Relaxed structures: Al8As7Sb

The amount of Sn in Al8As7Sb was varied, by putting it in place of one As atom (site 1 of 4) in cells of 64, 32 and 16 atoms. In each cell the atoms and the lattice relaxed.

Al8As7Sb (C2), relaxed in PBEsol+D3 (GPAW):
{"group": "C2", "cell": {"a": 12.771, "b": 5.713, "c": 11.425, "beta": 116.55}, "sites": [["Al", "4c", 0.1237, 0.626, 0.685], ["Al", "4c", 0.1239, 0.1293, 0.4371], ["Al", "4c", 0.1308, 0.1076, 0.934], ["Al", "4c", 0.1308, 0.6368, 0.1988], ["As", "2b", 0, 0.376, 0.5], ["As", "4c", 0.0002, 0.8752, 0.2548], ["As", "4c", 0.2473, 0.3747, 0.8709], ["As", "4c", 0.2475, 0.8752, 0.6208], ["Sb", "2a", 0, 0.3741, 0]]}

Sn substituting for As (site 1 of 4) in Al8As7Sb (C2), 3.57% Sn, spin-polarized, relaxed in r2SCAN (our DFT code):
64
Lattice="0 -11.5565 -0.0001 12.8849 0 -0.025 -5.1739 -5.7782 10.2562" pbc="T T T"
Sb -0.005 -9.392 0.008
Sb 0.005 -3.625 0.017
Sb 6.445 -0.73 -0.013
Al 4.399 -8.063 0.643
Al 10.867 -10.921 0.685
Al 10.855 -5.15 0.658
Al 4.4 -2.225 0.696
As 9.022 -9.389 1.302
As 2.603 -6.511 1.289
As 9.032 -3.613 1.303
As 2.561 -12.286 1.351
Al 7.102 -10.762 2.019
Al 0.666 -7.844 2.016
Al 7.088 -4.975 1.985
Al 0.661 -2.11 2.068
As 5.125 -9.397 2.584
As 11.566 -6.5 2.587
As 5.131 -3.61 2.588
As -1.297 -12.274 2.662
Al 3.221 -10.827 3.23
Al 9.636 -7.912 3.193
Al 3.24 -5.071 3.194
Al 9.671 -2.164 3.223
As 7.694 -6.505 3.83
As 7.76 -12.276 3.856
As 1.32 -9.338 3.865
As 1.319 -3.667 3.861
Al 5.82 -13.7 4.454
Al -0.682 -10.655 4.455
Al 5.768 -7.94 4.457
Al -0.665 -5.035 4.484
As 3.92 -12.285 5.094
As 10.251 -9.335 5.104
As 3.877 -6.493 5.108
As 10.257 -3.662 5.089
Al 2.071 -13.792 5.734
Al 8.343 -5.057 5.726
Al 8.372 -10.82 5.753
Al 1.949 -7.885 5.757
As 6.421 -9.395 6.347
As 6.421 -3.613 6.348
Sn -0.009 -12.375 6.407
As -0.022 -6.499 6.362
Al 4.499 -10.836 7.003
Al -1.965 -7.904 7.023
Al 4.531 -5.081 7.024
Al -2.082 -13.814 7.065
As 2.63 -15.236 7.643
As 8.964 -12.29 7.638
As 2.643 -9.328 7.63
As 9.003 -6.498 7.615
Al 7.009 -13.651 8.209
Al 0.632 -10.56 8.247
Al 7.065 -7.897 8.203
Al 0.609 -4.988 8.205
As 5.096 -12.281 8.924
As 5.171 -6.508 8.941
As -1.352 -15.243 8.951
As -1.357 -9.331 8.954
Al 3.287 -13.829 9.543
Al -3.176 -16.741 9.6
Al -3.147 -10.932 9.564
Al 3.329 -8.006 9.577
Sb 1.238 -12.292 10.177

Sn substituting for As (site 1 of 4) in Al8As7Sb (C2), 3.57% Sn, spin-polarized, relaxed in PBEsol (our DFT code):
64
Lattice="-0.0001 -11.5438 -0.0002 12.8692 0.0001 -0.032 -5.1733 -5.7717 10.2458" pbc="T T T"
Sb -0.004 -9.381 0.009
Sb 0.007 -3.623 0.018
Al 4.395 -8.056 0.639
Al 10.854 -10.91 0.679
Al 10.841 -5.145 0.652
Al 4.393 -2.219 0.694
As 9.011 -9.379 1.295
As 2.602 -6.504 1.284
As 9.021 -3.609 1.297
As 2.555 -12.272 1.352
Al 7.093 -10.75 2.011
Al 0.666 -7.831 2.013
Al 7.078 -4.969 1.978
Al 0.656 -2.108 2.068
As 5.118 -9.389 2.578
As -1.318 -6.493 2.612
As 5.124 -3.605 2.583
As -1.296 -12.26 2.659
Al 3.213 -10.81 3.225
Al 9.625 -7.903 3.184
Al 3.236 -5.066 3.187
Al 9.662 -2.16 3.214
As 7.752 -12.263 3.846
As 7.683 -6.501 3.819
As 1.316 -9.327 3.857
As 1.317 -3.667 3.855
Al 5.814 -13.682 4.443
Al 5.759 -7.931 4.448
Al -0.674 -10.655 4.458
Al -0.666 -5.026 4.481
As 3.914 -12.272 5.083
As 10.24 -9.33 5.09
As 3.871 -6.487 5.099
As 10.244 -3.656 5.08
Al 2.059 -13.768 5.72
Al 8.362 -10.806 5.741
Al 1.944 -7.876 5.748
Al 8.329 -5.049 5.713
As 6.409 -9.389 6.334
As 6.409 -3.609 6.336
Sn -0.015 -12.358 6.399
As -0.027 -6.495 6.354
Al 4.487 -10.824 6.991
Al -1.967 -7.897 7.013
Al 4.522 -5.074 7.012
Al -2.081 -13.792 7.063
As 2.62 -15.217 7.627
As 8.945 -12.277 7.624
As 2.633 -9.321 7.618
As 8.987 -6.492 7.598
Al 6.992 -13.634 8.195
Al 0.619 -10.556 8.231
Al 7.052 -7.891 8.187
Al 0.603 -4.978 8.19
As -1.358 -15.229 8.94
As 5.08 -12.266 8.91
As -1.361 -9.318 8.947
As 5.161 -6.501 8.927
Al 3.273 -13.813 9.528
Al -3.18 -16.727 9.592
Al -3.146 -10.92 9.552
Al 3.321 -7.998 9.563
Sb 1.23 -12.277 10.164
Sb 1.264 -6.501 10.225

Sn substituting for As (site 1 of 4) in Al8As7Sb (C2), 7.14% Sn, relaxed in r2SCAN (our DFT code):
32
Lattice="6.463 2.9072 -0.0263 -6.4652 8.7266 0.0377 1.2467 -2.8986 10.2275" pbc="T T T"
Sb -0.004 8.005 0.025
Al 4.415 3.521 0.639
Al -2.05 6.51 0.74
As 2.602 5.071 1.273
As -3.897 8.012 1.388
Al 0.657 3.734 1.978
Al 0.651 9.536 2.065
As 5.144 2.195 2.62
As -1.319 5.079 2.604
Al 3.223 0.744 3.237
Al 3.227 6.544 3.167
As 1.294 2.216 3.843
As 1.308 7.939 3.825
Al -0.698 0.883 4.439
Al -0.65 6.56 4.47
As 3.832 5.14 5.099
As -2.587 7.945 5.107
Al 1.929 3.686 5.746
Al -4.448 6.465 5.73
Sn 6.442 2.109 6.383
As -0.033 5.088 6.36
Al 4.376 0.651 7.022
Al -1.957 3.649 7.037
As 2.563 2.225 7.64
As -3.868 5.042 7.658
Al 0.592 6.614 8.2
Al 0.57 0.979 8.26
As -1.369 2.255 8.994
As -1.365 7.934 8.956
Al 3.288 3.59 9.549
Al -3.192 6.417 9.582
Sb 1.233 -0.756 10.191

Sn substituting for As (site 1 of 4) in Al8As7Sb (C2), 7.14% Sn, relaxed in PBEsol (our DFT code):
32
Lattice="6.4541 2.9055 -0.0314 -6.4558 8.7203 0.0441 1.2362 -2.8954 10.1997" pbc="T T T"
Sb -0.004 8 0.028
Al 4.414 3.514 0.638
Al -2.05 6.512 0.746
As 2.6 5.062 1.262
As -3.894 8.011 1.396
Al 0.654 3.728 1.963
Al 0.647 9.534 2.065
As 5.14 2.198 2.622
As -1.317 5.071 2.598
Al 3.219 0.753 3.231
Al 3.223 6.537 3.15
As 1.289 2.216 3.829
As 1.305 7.928 3.811
Al -0.694 0.886 4.445
Al -0.65 6.556 4.457
As 3.822 5.137 5.084
As -2.584 7.94 5.098
Al 1.921 3.686 5.726
Al -4.445 6.462 5.713
As -0.04 5.082 6.343
Sn 6.429 2.101 6.366
Al 4.362 0.651 7.006
Al -1.961 3.649 7.021
As 2.551 2.222 7.613
As -3.87 5.039 7.64
Al 0.553 0.985 8.234
Al 0.584 6.612 8.176
As -1.369 7.925 8.937
As -1.381 2.26 8.978
Al 3.273 3.589 9.519
Al -3.194 6.411 9.561
Sb 1.22 -0.757 10.151

Sn substituting for As (site 1 of 4) in Al8As7Sb (C2), 14.3% Sn, relaxed in r2SCAN (our DFT code):
16
Lattice="-0.0009 -5.8969 -0.0002 -6.4977 2.9474 0.0637 -1.1977 2.9477 -10.2035" pbc="T T T"
Al -3.269 3.626 -9.474
As -5.107 -0.743 -8.846
Al -7.045 3.798 -8.148
As -2.529 2.207 -7.57
Al -4.463 0.746 -6.972
As -6.384 2.196 -6.387
Al -1.872 -2.065 -5.777
As -3.845 -0.751 -5.107
Al -5.688 3.624 -4.48
Sn -1.261 -3.778 -3.824
Al -3.314 0.642 -3.123
As -5.139 2.189 -2.532
Al -0.673 -1.974 -1.965
As -2.649 -0.757 -1.19
Al -4.459 -2.315 -0.621
Sb -0.023 -3.707 -0.033

Sn substituting for As (site 1 of 4) in Al8As7Sb (C2), 14.3% Sn, relaxed in PBEsol (our DFT code):
16
Lattice="-0.0017 -5.8935 -0.0005 -6.4866 2.9448 0.0691 -1.1867 2.9454 -10.1725" pbc="T T T"
Al -3.251 3.627 -9.437
As -5.092 -0.744 -8.814
Al -7.03 3.796 -8.123
As -2.516 2.206 -7.538
Al -4.447 0.748 -6.949
As -6.369 2.19 -6.368
Al -1.859 -2.066 -5.749
As -3.833 -0.753 -5.089
Al -5.674 3.621 -4.469
Sn -1.257 -3.784 -3.806
Al -3.308 0.636 -3.107
As -5.127 2.188 -2.526
Al -0.675 -1.967 -1.97
As -2.646 -0.757 -1.177
Al -4.453 -2.316 -0.615
Sb -0.026 -3.703 -0.042

Sn substituting for As (site 1 of 4) in Al8As7Sb (C2), 14.3% Sn, relaxed in PBEsol+D3 (GPAW):
16
Lattice="-0.0015 -5.8769 -0.0008 -6.4612 2.9367 0.0734 -1.1752 2.9366 -10.1201" pbc="T T T"
Al -3.23 3.619 -9.385
As -5.066 -0.744 -8.765
Al -6.999 3.784 -8.081
As -2.498 2.199 -7.494
Al -4.422 0.747 -6.911
As -6.338 2.183 -6.334
Al -1.843 -2.059 -5.714
As -3.812 -0.752 -5.06
Al -5.65 3.614 -4.444
Sn -1.249 -3.775 -3.786
Al -3.29 0.636 -3.088
As -5.106 2.179 -2.512
Al -0.674 -1.962 -1.962
As -2.637 -0.757 -1.166
Al -4.441 -2.309 -0.609
Sb -0.028 -3.693 -0.045
